Relaxed structures: HfSn3O8

The amount of N in HfSn3O8 was varied, by putting it in place of one O atom (site 3 of 3) in cells of 36 and 12 atoms. In each cell the atoms and the lattice relaxed.

N substituting for O (site 3 of 3) in HfSn3O8 (C222), 4.17% N, spin-polarized, relaxed in r2SCAN (VASP):
36
Lattice="0.0004 -8.008 0 -5.9858 2.0023 5.1932 -5.9858 2.0023 -5.1932" pbc="T T T"
Hf -5.984 -6.004 -5.189
Sn -5.986 -2.004 -5.189
O -6.023 -4.009 -4.691
O -5.958 0.003 -4.696
O -5.989 -2.001 -3.09
O -5.996 2 -3.084
Sn -5.992 -4.003 -2.603
Sn -5.98 -0.002 -2.599
O -7.98 -4.004 -2.101
O -3.99 -4.004 -2.131
O -7.974 -0.002 -2.111
O -3.99 0 -2.102
O -5.985 -4.013 -0.51
O -1.996 -3.995 -0.51
O -9.98 -3.938 -0.483
O -9.972 -0.065 -0.483
O -5.991 0.009 -0.503
O -1.99 -0.009 -0.503
Sn -7.98 -4.001 0.004
Hf -3.99 -4.004 -0.026
Hf -7.982 -0.001 0.004
Sn -3.99 0 -0.002
O -3.98 -5.982 0.485
O -7.943 -1.996 0.503
O -4 -2.025 0.485
O -8.009 1.999 0.497
O -7.977 -4.004 2.103
O -3.99 -4.004 2.1
O -7.971 0.003 2.11
N -3.99 0 2.167
Sn -3.99 -5.963 2.606
Sn -7.975 -2.002 2.59
Sn -3.99 -2.044 2.606
Sn -7.987 2.005 2.594
O -5.986 -2.001 3.093
O -5.993 2.005 3.082

N substituting for O (site 3 of 3) in HfSn3O8 (C222), 4.17% N, spin-polarized, relaxed in PBEsol (Quantum ESPRESSO):
36
Lattice="0.0007 -8.0162 0 -5.9956 2.0046 5.2156 -5.9956 2.0046 -5.2156" pbc="T T T"
Hf -5.993 -6.011 -5.212
Sn -5.996 -2.006 -5.211
O -6.032 -4.013 -4.703
O -5.966 0.004 -4.707
O -6.001 -2.003 -3.112
O -6.003 2.002 -3.105
Sn -6.001 -4.007 -2.614
Sn -5.988 -0.002 -2.609
O -7.992 -4.014 -2.101
O -3.997 -4.008 -2.132
O -7.986 0.003 -2.113
O -3.997 0 -2.099
O -5.994 -4.015 -0.52
O -1.999 -4 -0.52
O -9.996 -3.942 -0.494
O -9.988 -0.064 -0.494
O -6.002 0.008 -0.513
O -1.992 -0.007 -0.513
Sn -7.993 -4.005 0.004
Hf -3.997 -4.008 -0.025
Hf -7.996 0 0.003
Sn -3.997 0 0.001
O -3.987 -5.987 0.495
O -7.956 -1.998 0.512
O -4.007 -2.029 0.495
O -8.023 2.001 0.509
O -7.987 -4.007 2.103
O -3.997 -4.008 2.103
O -7.987 0.003 2.11
N -3.997 0 2.161
Sn -3.996 -5.973 2.616
Sn -7.988 -2.003 2.601
Sn -3.997 -2.042 2.616
Sn -8.001 2.007 2.606
O -5.997 -1.996 3.115
O -6.003 2.002 3.102

N substituting for O (site 3 of 3) in HfSn3O8 (C222), 12.5% N, spin-polarized, relaxed in r2SCAN (VASP):
12
Lattice="-3.9997 4.04 0 -4.0011 -4.0413 0 2.0005 2.0207 5.1919" pbc="T T T"
Sn -4 -0.001 0.004
O -4.067 -2.047 0.483
O -3.934 2.046 0.483
O 0 0 2.101
N -4 -0.001 2.167
Sn -0.008 1.976 2.595
Sn -3.992 2.064 2.595
O -2.001 -2.021 3.059
O -2 2.02 3.095
O 0.003 1.935 4.698
O -4.003 2.105 4.698
Hf -2.001 -2.021 5.173

N substituting for O (site 3 of 3) in HfSn3O8 (C222), 12.5% N, spin-polarized, relaxed in PBEsol (Quantum ESPRESSO):
12
Lattice="-4.0071 4.0408 0 -4.009 -4.0427 0 2.0045 2.0214 5.2165" pbc="T T T"
Sn -4.008 -0.001 0.007
O -4.075 -2.05 0.495
O -3.941 2.048 0.495
O 0 0 2.103
N -4.008 -0.001 2.163
Sn -0.008 1.981 2.608
Sn -3.999 2.06 2.608
O -2.005 -2.021 3.081
O -2.004 2.02 3.121
O 0.005 1.937 4.711
O -4.012 2.104 4.711
Hf -2.005 -2.021 5.198
